Relaxed structures: Si2SnGe

In Si2SnGe, every Si atom was replaced by V, Hf or Pb. Each began in the structure of Si2SnGe, and the atoms and the lattice relaxed within its symmetry.

Si2SnGe (P-4m2), relaxed in WC (GPAW):
{"group": "P-4m2", "cell": {"a": 4.079, "c": 5.796}, "sites": [["Ge", "1d", 0, 0, 0.5], ["Si", "2g", 0, 0.5, 0.732], ["Sn", "1b", 0.5, 0.5, 0]]}

Si2SnGe (P-4m2), relaxed in LAK (VASP):
{"group": "P-4m2", "cell": {"a": 4.132, "c": 5.882}, "sites": [["Ge", "1d", 0, 0, 0.5], ["Si", "2g", 0, 0.5, 0.7313], ["Sn", "1b", 0.5, 0.5, 0]]}

Pb2SnGe (P-4m2), relaxed in WC (GPAW):
{"group": "P-4m2", "cell": {"a": 4.604, "c": 6.53}, "sites": [["Ge", "1d", 0, 0, 0.5], ["Pb", "2g", 0, 0.5, 0.7338], ["Sn", "1b", 0.5, 0.5, 0]]}

Pb2SnGe (P-4m2), relaxed in LAK (VASP):
{"group": "P-4m2", "cell": {"a": 4.763, "c": 6.764}, "sites": [["Ge", "1d", 0, 0, 0.5], ["Pb", "2g", 0, 0.5, 0.7335], ["Sn", "1b", 0.5, 0.5, 0]]}

Pb2SnGe (P-4m2), relaxed in LDA (SIESTA):
{"group": "P-4m2", "cell": {"a": 4.592, "c": 6.514}, "sites": [["Ge", "1d", 0, 0, 0.5], ["Pb", "2g", 0, 0.5, 0.7342], ["Sn", "1b", 0.5, 0.5, 0]]}
